Crystal record: La3ZnN3 (P4/mmm)

La3ZnN3 was derived from La3CuN3 (P4/mmm) by replacing Cu by Zn.

Our DFT code relaxed the cell in r2SCAN, with our DFT code's soft PAW datasets, plane waves to 500 eV, Gaussian smearing of 0.1 eV. A copy was also relaxed with PBEsol (our DFT code), the machine-learned potential PET-OMat-S and BEEF-vdW (VASP).

Computing times, on virtual CPUs of a shared AMD EPYC server
Method | k-points | One run
r2SCAN (our DFT code) | 10×10×4 | 54 s on 1 CPU
PBEsol (our DFT code) | 10×10×4 | 27 s on 1 CPU
BEEF-vdW (VASP) | 10×10×4 | not given
r2SCAN+SOC (our DFT code) | 10×10×4 | 90 s on 1 CPU
HSE06 (our DFT code) | 8×8×3 | 43 s on 2 CPUs
HSEsol (our DFT code) | 8×8×3 | 44 s on 2 CPUs
PET-OMat-S | n/a | under 1 s on 1 CPU
One run is the wall time to compute the 7-atom cell from scratch, at fixed geometry with those k-points, plus any analysis of its bands, orbitals and charges, which differs between methods.

BEEF-vdW is a GGA with nonlocal correlation for dispersion forces, fitted with surface chemistry in mind. The density of states is a broadened average over interpolated bands, and can be 20% or more from the value at the Fermi level itself.

Property | r2SCAN | PBEsol | PET-OMat-S | BEEF-vdW
Formation energy (eV/atom) | −1.229 | −1.135 | −1.122 | −1.062
Volume per atom (Å³) | 18.16 | 17.61 | 18.35 | 18.54
Bulk modulus (GPa) | n/a | 116 | 107 | n/a
Density of states at E_F (states/eV per atom) | 0.38 | 0.42 | n/a | 0.42
Shear modulus (GPa) | n/a | 64 | 59 | n/a
Debye temperature from elasticity (K) | n/a | 382 | 369 | n/a
Highest phonon at Γ (cm⁻¹) | n/a | 563 | 486 | n/a

It has no band gap in r2SCAN. It has none in HSE06 or HSEsol either. PBEsol in the program GPAW has no result, as it didn't converge within the allowed steps.

At 0 K, PBEsol finds an imaginary vibration in a supercell of 224 atoms, which may only come from too few k-points, though PBEsol in the program VASP finds no imaginary vibration at the zone centre.

The crystal is tetragonal (P4/mmm). Its primitive cell in extended XYZ format, in Å:
7
Lattice="3.7785 0 0 0 3.7785 0 0 0 8.9032" pbc="T T T"
N 1.889 1.889 0
N 0 0 2.51
N 0 0 6.394
Zn 0 0 4.452
La 0 0 0
La 1.889 1.889 2.538
La 1.889 1.889 6.365